Crystal record: TiVO4 (Pc)

The starting structure is that of VO2 (P2_1/c), with half of the V replaced by Ti in one ordered arrangement.

PBEsol: plane-wave DFT (Quantum ESPRESSO), gave the structure
PET-OMat-S: machine-learned potential, relaxed for itself

Computing times, on virtual CPUs of a shared server
Method | k-points | One run
PBEsol (Quantum ESPRESSO) | 6×7×6 | 2.1 min on 12 CPUs
PET-OMat-S | n/a | under 1 s on 1 CPU
One run is the wall time to compute the 12-atom cell from scratch, at fixed geometry with those k-points, plus any analysis of its bands, orbitals and charges, which differs between methods.

The density of states is a broadened average over interpolated bands, and can be 20% or more from the value at the Fermi level itself. PBEsol often misses the gap of magnetic compounds like this one. Bulk TiVO4 was computed with parallel spins. At its relaxed geometry under PBEsol, one antiparallel start ends about 100 meV per magnetic atom higher, and no other order was tried.

The crystal is monoclinic (Pc). Its primitive cell in extended XYZ format, in Å:
12
Lattice="0 5.413 0.0008 4.5607 0 0 0 -2.2941 -4.8846" pbc="T T T"
O 2.022 -0.372 -1.954
O 4.344 4.658 -0.48
O 0.216 3.511 -2.922
O 2.539 -1.519 -4.396
O 4.313 0.84 -2.958
O 2.079 1.239 -4.466
O 2.482 2.386 -2.023
O 0.247 1.987 -0.516
Ti 1.121 -0.443 -3.62
Ti 3.44 0.704 -1.177
V 3.389 2.288 -3.617
V 1.172 3.435 -1.174

Formation energy (eV/atom): PBEsol gives −2.772
Spin moment per atom (μB): PBEsol gives 0.17
Volume per atom (Å³): PBEsol gives 10.05, PET-OMat-S gives 10.54
Bulk modulus (GPa): PET-OMat-S gives 172
Density of states within 0.4 eV of E_F (states/eV per atom): PBEsol gives 0.38

It has no band gap in PBEsol, and the states at the Fermi level are mainly V d.

A sample of this composition has been made, with a cell that fits P42/mnm (quoted by Hiroi, 2015).

At 0 K, PET-OMat-S finds no imaginary vibration at the zone centre.